Mg3Ir2RhGa3 (P-62m)

The starting structure is a calculated one from the Alexandria database (agm004504612).

How was it computed?
The DFT code relaxed the cell in r2SCAN, with the DFT code's soft PAW datasets, plane waves to 500 eV, Gaussian smearing of 0.1 eV. A copy was also relaxed with the hybrid HSE06 and PBEsol.

Computing times, on virtual CPUs of a shared AMD EPYC server
Method | k-points | One run
r2SCAN | 5×5×10 | 37 s on 1 CPU
PBEsol | 5×5×10 | 31 s on 1 CPU
r2SCAN+SOC | 5×5×10 | 90 s on 1 CPU
HSE06 | 5×5×10 | 56 s on 6 CPUs
HSE12s+SOC | 5×5×10 | 3.7 min on 16 CPUs
PBEsol+DMFT (w2dynamics) | 12×6×6 | not given
One run is the wall time to compute the 9-atom cell from scratch, at fixed geometry with those k-points, plus any analysis of its bands, orbitals and charges, which differs between methods. DMFT's k-points and times are for primitive cells, which can have fewer atoms, and one run covers its bands and all the iterations of its loop.

The resistivity is only the part that phonons cause in a perfect, ordered crystal, by the Boltzmann equation with harmonic phonons and no thermal expansion. In tests, half of 74 compounds measured 1.1 to 2 times r2SCAN's value, or 1.2 to 2.1 times PBEsol's, in part from their defects. A quarter measured more, carbides often several times as much, and a few about a third less than was computed. Spin-orbit coupling is left out, and can matter with Ir: in tests with Ta, W, Re, Ir and Pt, leaving it out put the resistivity 4 to 36% low. The mean over directions is the inverse of the mean conductivity, and is near a polycrystal's value. HSE06 tends to make a metal's bands too wide and its moments too large, so a GGA is often nearer to measurement.

Where are the atoms?
{"space_group": "P-62m (No. 189)", "abc_angstrom": [7.253, 7.253, 3.056], "angles": [90, 90, 120], "sites": [["Mg", "3f", 0, 0.6202, 0], ["Ga", "3g", 0, 0.289, 0.5], ["Rh", "1a", 0, 0, 0], ["Ir", "2d", 0.3333, 0.6667, 0.5]]}

What does the calculation predict?
Formation energy (eV/atom): r2SCAN gives −0.515, HSE06 gives −0.583, PBEsol gives −0.464
Volume per atom (Å³): r2SCAN gives 15.47, HSE06 gives 15.46, PBEsol gives 15.32
Resistivity from phonons at 300 K (mean over directions), in μΩ cm: r2SCAN gives 13.7, PBEsol gives 13.3
Bulk modulus (GPa): PBEsol gives 134

It has no band gap in r2SCAN. It has none in HSE06 or HSE12s+SOC either. Dynamical mean-field theory (PBEsol+DMFT in w2dynamics; U = 4.5 eV and J = 0.67 eV on Rh d) describes the paramagnet at 600 K. Such results depend on U and J. The paramagnet is a Fermi liquid. It has a mass enhancement of 1.0 and no large unscreened d moment.

What is known of its stability?
At 0 K, r2SCAN finds no imaginary vibration in a supercell of 144 atoms.